Crystal record: La5N4As (Immm)

La5N4As was modelled from La5P4As (Immm) by replacing P by N.

We optimised the atoms and lattice with plane-wave r2SCAN in VASP, keeping the symmetry. For comparison we relaxed it with PBEsol (VASP) and the machine-learned potential SevenNet-0.

Computing times, on virtual CPUs of a shared Intel Xeon server
Method | k-points | One run
r2SCAN (VASP) | 9×9×9 | 28 min on 16 CPUs
PBEsol (VASP) | 9×9×9 | 2.7 min on 12 CPUs
MS-B86bl (VASP) | 9×9×9 | 43 min on 6 CPUs
HSE06 (VASP) | 5×5×5 | 71 min on 16 CPUs
SevenNet-0 | n/a | under 1 s on 1 CPU
One run is the wall time to compute the 10-atom cell from scratch, at fixed geometry with those k-points, plus any analysis of its bands, orbitals and charges, which differs between methods.

A machine-learned potential finds that this structure, once disturbed, distorts and gains at least 115 meV per atom. The density of states is a broadened average over interpolated bands, and can be 20% or more from the value at the Fermi level itself.

Method | Formation energy (eV/atom) | Volume per atom (Å³) | Density of states at E_F (states/eV per atom)
r2SCAN | −1.492 | 20.86 | 0.06
PBEsol | −1.299 | 20.19 | 0.11
SevenNet-0 | −1.315 | 20.98 | n/a

It has no band gap in r2SCAN, and the states at the Fermi level are mainly As p and La d.

At 0 K, SevenNet-0 finds it unstable, with imaginary vibration at the zone centre (down to 105i cm⁻¹).

data_La5N4As
_symmetry_space_group_name_H-M 'Immm'
_symmetry_Int_Tables_number 71
_cell_length_a 3.814
_cell_length_b 5.641
_cell_length_c 19.389
_cell_angle_alpha 90
_cell_angle_beta 90
_cell_angle_gamma 90
loop_
_atom_site_label
_atom_site_fract_x
_atom_site_fract_y
_atom_site_fract_z
N1 0.5 0 0.1081
N2 0 0.5 0.2025
As1 0 0.5 0
La1 0 0 0
La2 0 0 0.1956
La3 0 0 0.3817